Trigonal CsAgSeF6 from first principles

This crystal was modelled from CsKSeF6 (P312) by replacing K by Ag.

r2SCAN: meta-GGA DFT (our DFT code), gave the structure
HSE06: hybrid DFT (VASP), at the r2SCAN geometry
PBEsol: plane-wave DFT (our DFT code), relaxed for itself

Computing times, on virtual CPUs of a shared Intel Xeon server
Method | k-points | One run
r2SCAN (our DFT code) | 5×5×4 | 2.7 min on 1 CPU
PBEsol (our DFT code) | 5×5×4 | 84 s on 1 CPU
LAK (VASP) | 5×5×4 | not given
TASK (VASP) | 5×5×4 | not given
r2SCAN0 (our DFT code) | 3×3×2 | 4.6 min on 1 CPU
HSE06 (VASP) | 3×3×2 | not given
HSE06+BSE (VASP) | 6×6×5 | not given
One run is the wall time to compute the 9-atom cell from scratch, at fixed geometry with those k-points, plus any analysis of its bands, orbitals and charges, which differs between methods. The time of a method with +BSE in its name includes its semilocal bands and screening, but not the run whose gap it borrows.

data_CsAgSeF6
_symmetry_space_group_name_H-M 'P312'
_symmetry_Int_Tables_number 149
_cell_length_a 6.054
_cell_length_b 6.054
_cell_length_c 6.062
_cell_angle_alpha 90
_cell_angle_beta 90
_cell_angle_gamma 120
loop_
_atom_site_label
_atom_site_fract_x
_atom_site_fract_y
_atom_site_fract_z
F1 0.6509 0.0603 0.3181
Ag1 0.3333 0.6667 0.5
Se1 0.6667 0.3333 0.5
Cs1 0 0 0

Cs has 6 F at 3.02 Å; Ag has 6 F at 2.45 Å; Se has 6 F at 1.95 Å.

At 0 K, r2SCAN finds it unstable, with imaginary vibration at the zone centre (down to 68i cm⁻¹), though PBEsol finds no imaginary vibration at the zone centre.

Band gap (eV): r2SCAN gives 4.27, HSE06 gives 5.48, PBEsol gives 3.77
Formation energy (eV/atom): r2SCAN gives −1.912, PBEsol gives −1.823
Volume per atom (Å³): r2SCAN gives 21.38, PBEsol gives 21.14
Bulk modulus (GPa): PBEsol gives 21
Long-wavelength refractive index: r2SCAN gives 1.51, PBEsol gives 1.55
Shear modulus (GPa): PBEsol gives 6

In r2SCAN the gap is nearly direct; the valence edge is mainly Ag d and F p; the conduction edge is mainly Se p and F p. Excitons were added by the Bethe-Salpeter equation (HSE06+BSE, in VASP), on PBEsol bands moved rigidly to the gap of HSE06. In tests, such excitons' binding energies lay up to 35% above those of published calculations. The ions are held still. In a polar crystal their screening weakens the real binding, at times severalfold if it is well under 1 eV. HSE06's gap is often 1 to 3 eV too narrow in a wide-gap crystal, and about 1 eV in a thin film, which puts the excitons too low by as much, and an index up to 15% too high. In HSE06+BSE, the lowest direct exciton's binding energy is 2.91 eV and the lowest bright exciton's energy is 2.59 eV. The binding energy counts from the smallest direct gap, and that exciton is bright.